Relaxed structures: Ta2NbAl2

The outermost plane of Al on both faces of a (100) film of Ta2NbAl2 was replaced by Zn, Ga or In. The film has 20 atoms in its cell. They relaxed, at the in-plane lattice that an earlier step gave it.

A (100) film of Ta2NbAl2, about 14 Å thick (on the ordered crystal's own axes), relaxed in PBEsol:
20
Lattice="6.9314 0 0 0 3.4672 0 0 0 25.8188" pbc="T T F"
Al 2.719 1.734 6.581
Ta 4.996 0 6.758
Nb 6.873 1.734 7.756
Al 4.24 1.734 8.61
Ta 2.174 0 8.799
Ta 5.655 0 9.978
Al 0.847 1.734 10.291
Nb 3.426 1.734 11.177
Al 6.021 1.734 12.054
Ta 1.172 0 12.365
Ta 4.637 0 13.454
Al 2.555 1.734 13.765
Nb 6.892 1.734 14.641
Al 4.312 1.734 15.528
Ta 2.19 0 15.841
Ta 5.639 0 17.019
Al 0.775 1.734 17.209
Nb 3.408 1.734 18.063
Ta 1.53 0 19.061
Al 6.184 1.734 19.238

A (100) film of Ta2NbAl2, about 14 Å thick (on the ordered crystal's own axes), with Zn for the outermost Al, relaxed in PBEsol:
20
Lattice="6.9314 0 0 0 3.4672 0 0 0 25.657" pbc="T T F"
Zn 2.704 1.734 6.581
Ta 5.046 0 6.687
Nb 6.874 1.734 7.665
Al 4.251 1.734 8.519
Ta 2.185 0 8.754
Ta 5.644 0 9.908
Al 0.827 1.734 10.208
Nb 3.414 1.734 11.09
Al 6.011 1.734 11.976
Ta 1.167 0 12.278
Ta 4.633 0 13.379
Al 2.545 1.734 13.681
Nb 6.879 1.734 14.567
Al 4.292 1.734 15.449
Ta 2.179 0 15.749
Ta 5.651 0 16.903
Al 0.785 1.734 17.138
Nb 3.409 1.734 17.992
Ta 1.58 0 18.97
Zn 6.169 1.734 19.076

A (100) film of Ta2NbAl2, about 14 Å thick (on the ordered crystal's own axes), with Ga for the outermost Al, relaxed in PBEsol:
20
Lattice="6.9314 0 0 0 3.4672 0 0 0 25.657" pbc="T T F"
Ga 2.721 1.734 6.552
Ta 4.964 0 6.69
Nb 6.882 1.734 7.657
Al 4.252 1.734 8.545
Ta 2.186 0 8.744
Ta 5.664 0 9.895
Al 0.841 1.734 10.207
Nb 3.423 1.734 11.099
Al 6.019 1.734 11.972
Ta 1.171 0 12.282
Ta 4.637 0 13.375
Al 2.553 1.734 13.685
Nb 6.888 1.734 14.558
Al 4.307 1.734 15.45
Ta 2.199 0 15.761
Ta 5.651 0 16.913
Al 0.786 1.734 17.112
Nb 3.416 1.734 18
Ta 1.499 0 18.967
Ga 6.186 1.734 19.105

A (100) film of Ta2NbAl2, about 14 Å thick (on the ordered crystal's own axes), with In for the outermost Al, relaxed in PBEsol:
20
Lattice="6.9314 0 0 0 3.4672 0 0 0 25.657" pbc="T T F"
In 2.665 1.734 6.227
Ta 5.135 0 6.685
Nb 6.915 1.734 7.705
Al 4.235 1.734 8.483
Ta 2.179 0 8.814
Ta 5.639 0 9.894
Al 0.817 1.734 10.243
Nb 3.41 1.734 11.077
Al 5.992 1.734 11.983
Ta 1.135 0 12.298
Ta 4.601 0 13.359
Al 2.527 1.734 13.674
Nb 6.876 1.734 14.58
Al 4.282 1.734 15.414
Ta 2.173 0 15.763
Ta 5.645 0 16.843
Al 0.769 1.734 17.174
Nb 3.449 1.734 17.952
Ta 1.669 0 18.972
In 6.131 1.734 19.43
